Relaxed structures: In3PAs2

One point defect at a time was put into In3PAs2: In vacancy (site 5 of 6); In interstitial. The perfect cell has 36 atoms. Its lattice was held, and the atoms relaxed.

In3PAs2 (Cm), relaxed in r2SCAN (VASP):
{"group": "Cm", "cell": {"a": 15.832, "b": 4.265, "c": 10.175, "beta": 105.73}, "sites": [["As", "2a", 0.0679, 0, 0.2665], ["As", "2a", 0.1807, 0.5, 0.9856], ["As", "2a", 0.2363, 0.5, 0.5958], ["As", "2a", 0.4031, 0, 0.9297], ["In", "2a", 0.0558, 0.5, 0.1121], ["In", "2a", 0.1079, 0.5, 0.718], ["In", "2a", 0.2245, 0, 0.4407], ["In", "2a", 0.2798, 0, 0.0605], ["In", "2a", 0.3915, 0.5, 0.7751], ["In", "2a", 0.4417, 0.5, 0.3925], ["P", "2a", 0.0135, 0, 0.6515], ["P", "2a", 0.3483, 0, 0.3209]]}

In3PAs2 (Cm), relaxed in PBEsol (VASP):
{"group": "Cm", "cell": {"a": 15.774, "b": 4.251, "c": 10.139, "beta": 105.75}, "sites": [["As", "2a", 0.0677, 0, 0.2668], ["As", "2a", 0.1807, 0.5, 0.9855], ["As", "2a", 0.2361, 0.5, 0.5958], ["As", "2a", 0.403, 0, 0.9298], ["In", "2a", 0.056, 0.5, 0.1121], ["In", "2a", 0.1076, 0.5, 0.7177], ["In", "2a", 0.2248, 0, 0.4403], ["In", "2a", 0.28, 0, 0.0609], ["In", "2a", 0.3917, 0.5, 0.7748], ["In", "2a", 0.4415, 0.5, 0.3928], ["P", "2a", 0.0136, 0, 0.6516], ["P", "2a", 0.3484, 0, 0.321]]}

A neutral In vacancy (site 5 of 6) in In3PAs2 (Cm), 36-atom cell, spin-polarized, relaxed in r2SCAN (VASP):
35
Lattice="-2.7584 0 9.7936 7.916 -6.3969 0.0001 7.916 6.3969 0.0001" pbc="T T T"
In 4.225 0.08 0.582
In 12.141 2.052 0.582
In 8.603 -4.244 1.042
In 8.603 -0.02 1.042
In 8.413 4.265 1.112
As 8.275 -2.132 2.605
As 0.336 0.034 2.598
As 8.252 2.099 2.598
P 4.625 -4.264 3.136
P 4.625 0 3.136
P 4.639 4.265 3.063
In 5.923 -2.132 3.823
In 13.797 -0.026 3.831
In 5.881 2.158 3.831
In 10.329 -2.132 4.29
In 2.337 -0.005 4.31
In 10.253 2.137 4.31
As 2.068 -2.132 5.839
As 9.981 0 5.823
As 2.065 2.132 5.823
P 6.324 -2.132 6.369
P -1.602 0.006 6.401
P 6.314 2.126 6.401
In 7.61 4.265 7.045
In 7.636 -4.248 7.105
In 7.636 -0.017 7.105
In 4.052 -2.132 7.579
In 11.936 -0.001 7.599
In 4.02 2.134 7.599
As 3.821 -4.252 9.126
As 3.821 -0.013 9.126
As 3.703 4.265 9.129
As 0.103 -2.132 9.668
As 8.214 -0.234 9.69
As 0.298 2.366 9.69

A neutral In vacancy (site 5 of 6) in In3PAs2 (Cm), 36-atom cell, spin-polarized, relaxed in PBEsol (VASP) (doubtful):
35
Lattice="-2.7502 0 9.7592 7.8871 -6.3758 -0.0015 7.8871 6.3758 -0.0015" pbc="T T T"
In 4.22 0.102 0.57
In 12.107 2.023 0.569
In 8.568 -4.23 1.044
In 8.568 -0.02 1.044
In 8.318 4.251 0.974
As 8.246 -2.125 2.605
As 0.339 0.002 2.564
As 8.226 2.123 2.562
P 4.606 4.251 2.977
P 4.624 -4.265 3.117
P 4.624 0.014 3.117
In 5.891 -2.125 3.807
In 13.749 -0.054 3.816
In 5.862 2.18 3.818
In 10.313 -2.125 4.279
In 2.346 0.003 4.281
In 10.233 2.122 4.279
As 2.081 -2.125 5.802
As 9.97 -0.001 5.817
As 2.083 2.127 5.819
P 6.312 -2.125 6.344
P -1.588 0.001 6.383
P 6.299 2.125 6.382
In 7.605 4.251 7.007
In 7.617 -4.238 7.079
In 7.617 -0.013 7.079
In 4.054 -2.125 7.55
In 11.926 -0.13 7.63
In 4.039 2.256 7.632
As 3.814 -4.269 9.072
As 3.814 0.019 9.072
As 3.358 4.251 9.252
As 0.112 -2.125 9.631
As 8.195 -0.295 9.67
As 0.308 2.421 9.671

A neutral In interstitial in In3PAs2 (Cm), 36-atom cell, relaxed in r2SCAN (VASP):
37
Lattice="-2.7584 0 9.7936 7.916 -6.3969 0.0001 7.916 6.3969 0.0001" pbc="T T T"
In 4.288 -0.003 0.581
In 12.204 2.136 0.581
In 12.165 -2.132 0.816
In 8.513 -4.268 1.094
In 8.513 0.003 1.094
In 8.578 4.265 1.149
As 8.266 -2.132 2.59
As 0.339 0.007 2.607
As 8.255 2.125 2.607
P 4.662 -4.25 3.113
P 4.662 -0.015 3.113
P 4.646 4.265 3.287
In 5.923 -2.132 3.831
In 13.83 0.023 3.831
In 5.914 2.109 3.831
In 2.374 -0.069 4.248
In 10.29 2.202 4.249
In 10.225 -2.132 4.319
As 2.1 -2.132 5.832
As 9.975 0.084 5.801
As 2.059 2.048 5.801
P 6.339 -2.132 6.354
P -1.651 -0.107 6.351
P 6.265 2.239 6.351
In 7.499 -4.409 7
In 7.499 0.144 7
In 7.665 4.265 7.035
In 4.07 -2.132 7.567
In 9.381 -2.132 7.583
In 11.961 0.016 7.608
In 4.045 2.116 7.608
As 3.844 -4.248 9.101
As 3.844 -0.017 9.101
As 3.842 4.265 9.197
As 0.181 -2.132 9.64
As 8.085 0.006 9.65
As 0.17 2.126 9.65

A neutral In interstitial in In3PAs2 (Cm), 36-atom cell, relaxed in PBEsol (VASP):
37
Lattice="-2.7502 0 9.7592 7.8871 -6.3758 -0.0015 7.8871 6.3758 -0.0015" pbc="T T T"
In 4.277 -0.001 0.576
In 12.164 2.126 0.575
In 12.123 -2.125 0.823
In 8.491 -4.25 1.083
In 8.491 0 1.083
In 8.554 4.251 1.151
As 8.239 -2.125 2.58
As 0.335 0.013 2.597
As 8.222 2.113 2.595
P 4.649 -4.234 3.099
P 4.649 -0.017 3.099
P 4.626 4.251 3.291
In 5.903 -2.125 3.821
In 13.773 0.025 3.816
In 5.886 2.101 3.817
In 2.369 -0.077 4.226
In 10.256 2.203 4.225
In 10.181 -2.125 4.319
As 2.098 -2.125 5.817
As 9.926 0.092 5.779
As 2.039 2.033 5.78
P 6.338 -2.125 6.335
P 6.227 2.246 6.325
P 6.227 6.255 6.325
In 7.46 -4.409 6.967
In 7.46 0.159 6.967
In 7.636 4.251 7.008
In 4.073 -2.125 7.539
In 9.331 -2.125 7.558
In 11.901 0.003 7.58
In 4.014 2.122 7.581
As 3.834 -4.237 9.063
As 3.834 -0.014 9.063
As 3.822 4.251 9.175
As 0.183 -2.125 9.605
As 8.065 -0.001 9.6
As 0.178 2.126 9.601
